Relaxed structures: NiGe

Biaxial strain was applied to NiGe in the (001) plane. Positive strain is tensile. The atoms and the rest of the lattice relaxed, so that the only stress is the imposed one.

NiGe (Pnma), -2% biaxial strain in the (001) plane, relaxed in PBEsol (VASP):
{"group": "Pnma", "cell": {"a": 5.192, "b": 3.39, "c": 5.881}, "sites": [["Ge", "4c", 0.1898, 0.25, 0.4154], ["Ni", "4c", 0.0062, 0.25, 0.8076]]}

NiGe (Pnma), -1% biaxial strain in the (001) plane, relaxed in PBEsol (VASP):
{"group": "Pnma", "cell": {"a": 5.245, "b": 3.425, "c": 5.803}, "sites": [["Ge", "4c", 0.1892, 0.25, 0.4129], ["Ni", "4c", 0.0068, 0.25, 0.8091]]}

NiGe (Pnma), +2% biaxial strain in the (001) plane, other dimensions held, relaxed in PBEsol (VASP):
{"group": "Pnma", "cell": {"a": 5.404, "b": 3.529, "c": 5.726}, "sites": [["Ge", "4c", 0.1908, 0.25, 0.4084], ["Ni", "4c", 0.0062, 0.25, 0.81]]}
